Crystal record: HfNiSi4 (P2/c)

HfNiSi4 was derived from TiNiSi4 (P2/c; itself made from TiSi2 by substitution) by replacing Ti by Hf.

The geometry is from PBEsol (VASP, 450 eV cutoff) under symmetry constraints. Values from the machine-learned potential MACE-MPA-0 follow a separate relaxation.

Computing times, on virtual CPUs of a shared server
Method | k-points | One run
PBEsol (VASP) | 5×7×5 | 4.5 min on 1 CPU
r2SCAN (VASP) | 5×7×5 | 5.5 min on 4 CPUs
MACE-MPA-0 | n/a | under 1 s on 1 CPU
One run is the wall time to compute the 12-atom cell from scratch, at fixed geometry with those k-points, plus any analysis of its bands, orbitals and charges, which differs between methods.

A machine-learned potential finds that this structure, once disturbed, distorts and gains at least 28 meV per atom. The density of states is a broadened average over interpolated bands, and can be 20% or more from the value at the Fermi level itself. The properties listed below are for a state with no moment on Ni.

Property | Method and value
Formation energy (eV/atom) | PBEsol gives −0.334, MACE-MPA-0 gives −0.251
Volume per atom (Å³) | PBEsol gives 14.61, MACE-MPA-0 gives 15.12
Density of states within 0.4 eV of E_F (states/eV per atom) | PBEsol gives 0.32

It has no band gap in PBEsol, and the states at the Fermi level are mainly Hf d, Si p and Ni d.

At 0 K, MACE-MPA-0 finds it unstable, with imaginary vibration at the zone centre (down to 91i cm⁻¹).

The crystal is monoclinic (P2/c). Its primitive cell in extended XYZ format, in Å:
12
Lattice="5.7306 0 0.3491 0 4.8708 0 0.1499 0 6.2881" pbc="T T T"
Si 3.745 0.848 3.117
Si 2.061 0.848 0.376
Si 0.911 1.797 2.439
Si 4.895 1.797 1.054
Si 0.986 3.074 5.583
Si 4.97 3.074 4.198
Si 3.82 4.023 6.261
Si 2.136 4.023 3.52
Hf 0.112 0.612 4.716
Hf 0.037 4.259 1.572
Ni 2.903 2.669 1.747
Ni 2.978 2.201 4.891